Crystal record: TlNaCl2 (P4/mmm)

This crystal was modelled from TlInI2 (P4/mmm; itself made from TlBr by substitution) by replacing In by Na, then replacing I by Cl.

Method
Structure relaxed by PBEsol in the program VASP. Also run on that structure: G0W0@PBE (ABINIT). Relaxed separately: the machine-learned potential PET-OMat-S.

Computing times, on virtual CPUs of a shared server
Method | k-points | One run
PBEsol (VASP) | 8×8×4 | not given
r2SCAN (GPAW) | 8×8×4 | 71 s on 2 CPUs
HSE06@PBE (GPAW) | 4×4×2 | 27 s on 2 CPUs
G0W0@PBE (ABINIT) | 4×4×2 | not given
PET-OMat-S | n/a | under 1 s on 1 CPU
One run is the wall time to compute the 4-atom cell from scratch, at fixed geometry with those k-points, plus any analysis of its bands, orbitals and charges, which differs between methods.

A machine-learned potential finds that this structure, once disturbed, distorts and gains at least 72 meV per atom. The G0W0@PBE k-mesh misses a band edge, which was reached by a step of 0.26 eV along the PBEsol bands. Spin-orbit coupling is left out of the properties listed below, though the crystal holds Tl. In PBEsol, the valence edge lies off the points of symmetry and was only roughly located, which at times puts the hole mass 10% or more off.

Structure
data_TlNaCl2
_symmetry_space_group_name_H-M 'P4/mmm'
_symmetry_Int_Tables_number 123
_cell_length_a 3.584
_cell_length_b 3.584
_cell_length_c 7.377
_cell_angle_alpha 90
_cell_angle_beta 90
_cell_angle_gamma 90
loop_
_atom_site_label
_atom_site_fract_x
_atom_site_fract_y
_atom_site_fract_z
Na1 0 0 0
Cl1 0.5 0.5 0.2272
Tl1 0 0 0.5

Properties
Property | Method and value
Band gap (eV) | PBEsol gives 2.73, G0W0@PBE gives 4.51
Formation energy (eV/atom) | PBEsol gives −1.318, PET-OMat-S gives −1.447
Volume per atom (Å³) | PBEsol gives 23.69, PET-OMat-S gives 25.64
Mean static permittivity | PBEsol gives 36.2
Harmonic-mean electron mass (m_e) | PBEsol gives 0.527
Harmonic-mean hole mass (m_e) | PBEsol gives 0.95

In PBEsol the gap is indirect; the valence edge is mainly Cl p and Tl s; the conduction edge is mainly Tl p and Cl p. RevPBE in the program Quantum ESPRESSO disagrees on the harmonic-mean hole mass, giving 1.22 m_e.

Stability
At 0 K, PBEsol finds it unstable against strain, though PBEsol in the program GPAW finds no imaginary vibration at the zone centre.